Trigonal SrReF6 from first principles

SrReF6 was built from PbReF6 (R-3) by replacing Pb by Sr.

GPAW relaxed the cell in PBEsol, with GPAW's PBE PAW data sets, plane waves to 600 eV, Gaussian smearing of 0.02 eV. That geometry also served for r2SCAN (GPAW) and LDA (VASP). A copy was also relaxed with the machine-learned potential SevenNet-l3i5.

Computing times, on virtual CPUs of a shared Intel Xeon server
Method | k-points | One run
PBEsol (GPAW) | 6×6×6 | 2.2 min on 8 CPUs
LDA (VASP) | 6×6×6 | not given
r2SCAN (GPAW) | 6×6×6 | 6.2 min on 8 CPUs
SevenNet-l3i5 | n/a | under 1 s on 1 CPU
One run is the wall time to compute the 8-atom cell from scratch, at fixed geometry with those k-points, plus any analysis of its bands, orbitals and charges, which differs between methods.

Spin-orbit coupling is left out of the properties listed below, though the crystal holds Re. The spins were started parallel, and another order may lie lower.

data_SrReF6
_symmetry_space_group_name_H-M 'R-3'
_symmetry_Int_Tables_number 148
_cell_length_a 6.073
_cell_length_b 6.073
_cell_length_c 15.166
_cell_angle_alpha 90
_cell_angle_beta 90
_cell_angle_gamma 120
loop_
_atom_site_label
_atom_site_fract_x
_atom_site_fract_y
_atom_site_fract_z
F1 0.2228 0.3674 0.092
Re1 0 0 0.5
Sr1 0 0 0

Sr has 6 F at 2.40 Å; Re has 6 F at 1.95 Å.

Property | Method and value
Band gap (eV) | PBEsol gives 1.59, r2SCAN gives 2.66, LDA gives 1.13
Formation energy (eV/atom) | PBEsol gives −2.751, SevenNet-l3i5 gives −2.807
Spin moment per atom (μB) | PBEsol gives 0.38, r2SCAN gives 0.38, LDA gives 0.38
Volume per atom (Å³) | PBEsol gives 20.18, SevenNet-l3i5 gives 20.42
Bulk modulus (GPa) | SevenNet-l3i5 gives 14
Harmonic-mean hole mass (m_e) | r2SCAN gives 8.75

In PBEsol the valence edge is mainly Re d and F p; the conduction edge is mainly Re d. The hybrid HSE06 in the program VASP has no result, as it failed a test of convergence.

At 0 K, SevenNet-l3i5 finds no imaginary vibration in a supercell of 64 atoms.